Orthorhombic Cr2ZrTiC4 from first principles

Cr2ZrTiC4 was derived from Hf2ZrTiC4 (Pmmm; itself made from HfZrC2 by substitution) by replacing Hf by Cr.

Method
PBE: plane-wave DFT (VASP), gave the structure
SevenNet-l3i5: machine-learned potential, relaxed for itself

Computing times, on virtual CPUs of a shared server
Method | k-points | One run
PBE (VASP) | 12×9×6 | 3.8 min on 4 CPUs
SevenNet-l3i5 | n/a | under 1 s on 1 CPU
One run is the wall time to compute the 8-atom cell from scratch, at fixed geometry with those k-points, plus any analysis of its bands, orbitals and charges, which differs between methods.

A machine-learned potential finds that this structure, once disturbed, distorts and gains at least 85 meV per atom. The density of states is a broadened average over interpolated bands, and can be 20% or more from the value at the Fermi level itself. The formation energy's elemental references include diamond-cubic C. Bulk Cr2ZrTiC4 was computed with parallel spins. At its relaxed geometry under PBE, one antiparallel start ends about 20 meV per magnetic atom lower, so the moment, gap and stability given are not the ground state's.

Properties
Method | Formation energy (eV/atom) | Spin moment per atom (μB) | Volume per atom (Å³) | Density of states at E_F (states/eV per atom)
PBE | −0.229 | 0.39 | 10.25 | 0.57
SevenNet-l3i5 | −0.187 | n/a | 10.25 | n/a

It has no band gap in PBE, and the states at the Fermi level are mainly Cr d.

Stability
At 0 K, SevenNet-l3i5 finds it unstable, with imaginary vibration at the zone centre (down to 90i cm⁻¹).

Structure
The crystal is orthorhombic (Pmmm). Its primitive cell in extended XYZ format, in Å:
8
Lattice="3.0929 0 0 0 4.2872 0 0 0 6.1846" pbc="T T T"
C 0 2.144 4.729
C 1.546 0 3.092
C 0 2.144 1.456
C 1.546 0 0
Ti 1.546 2.144 0
Zr 1.546 2.144 3.092
Cr 0 0 4.698
Cr 0 0 1.486